Relaxed structures: Cr2O3

In Cr2O3 at 10 GPa, every Cr atom was replaced by Al, Sc or Fe. Each began in the structure of Cr2O3, and the atoms and the lattice relaxed at 10 GPa within its symmetry.

Al2O3 (R-3c), at 10 GPa, relaxed in PBE (VASP):
{"group": "R-3c", "cell": {"a": 4.747, "c": 12.935}, "sites": [["Al", "12c", 0, 0, 0.1479], ["O", "18e", 0, 0.3065, 0.75]]}

Sc2O3 (R-3c), at 10 GPa, relaxed in PBE (VASP):
{"group": "R-3c", "cell": {"a": 5.3, "c": 13.992}, "sites": [["O", "18e", 0, 0.2988, 0.25], ["Sc", "12c", 0, 0, 0.1431]]}
